Tetragonal Nb4Ir from first principles

Nb4Ir was built from Ta4Rh (I4/m) by replacing Ta by Nb, then replacing Rh by Ir.

Method
r2SCAN: meta-GGA DFT (our DFT code), gave the structure
HSE06: hybrid DFT (our DFT code), relaxed for itself
PBEsol: plane-wave DFT (our DFT code), relaxed for itself
PET-OMat-S: machine-learned potential, relaxed for itself

Computing times, on virtual CPUs of a shared AMD EPYC server
Method | k-points | One run
r2SCAN (our DFT code) | 12×12×12 | 64 s on 1 CPU
r2SCAN (VASP) | 12×12×12 | not given
PBEsol (our DFT code) | 12×12×12 | 51 s on 1 CPU
r2SCAN (our DFT code, second run) | 12×12×12 | 2.6 min on 2 CPUs
HISS (our DFT code) | 10×10×10 | 85 s on 8 CPUs
HSE06 (our DFT code) | 10×10×10 | 43 s on 8 CPUs
PET-OMat-S | n/a | under 1 s on 1 CPU
PBEsol+DMFT (w2dynamics) | 12×12×12 | not given
One run is the wall time to compute the 5-atom cell from scratch, at fixed geometry with those k-points, plus any analysis of its bands, orbitals and charges, which differs between methods. DMFT's k-points and times are for primitive cells, which can have fewer atoms, and one run covers its bands and all the iterations of its loop.

HSE06 tends to make a metal's bands too wide and its moments too large, so a GGA is often nearer to measurement. The density of states is a broadened average over interpolated bands, and can be 20% or more from the value at the Fermi level itself.

Structure
The crystal is tetragonal (I4/m). Its primitive cell in extended XYZ format, in Å:
5
Lattice="-3.5915 3.5915 1.6607 3.5915 -3.5915 1.6607 3.5915 3.5915 -1.6607" pbc="T T T"
Ir 0 0 0
Nb 2.858 1.449 0
Nb 0.733 2.142 1.661
Nb 1.449 4.325 0
Nb 2.142 -0.733 1.661

Stability
At 0 K, r2SCAN finds no imaginary vibration at the zone centre, though PET-OMat-S finds a vibration that is very soft or unstable.

Properties
Property | r2SCAN | HSE06 | PBEsol | PET-OMat-S
Formation energy (eV/atom) | −0.309 | −0.353 | −0.268 | −0.240
Volume per atom (Å³) | 17.14 | 16.92 | 16.74 | 17.46
Bulk modulus (GPa) | n/a | 224 | 220 | 202
Density of states at E_F (states/eV per atom) | 0.59 | 0.47 | 0.64 | n/a
Shear modulus (GPa) | n/a | 81 | 81 | 64
Debye temperature from elasticity (K) | n/a | 352 | 352 | 315
Highest phonon at Γ (cm⁻¹) | 264 | 271 | 266 | 259

It has no band gap in r2SCAN, and the states at the Fermi level are mainly Nb d. It has none in HISS or HSE06 either. Dynamical mean-field theory (PBEsol+DMFT in w2dynamics; U = 3 eV and J = 0.48 eV on Nb d) describes the paramagnet at 600 K. Such results depend on U and J. The paramagnet is a Fermi liquid. It has a mass enhancement of 1.1 and no large unscreened d moment.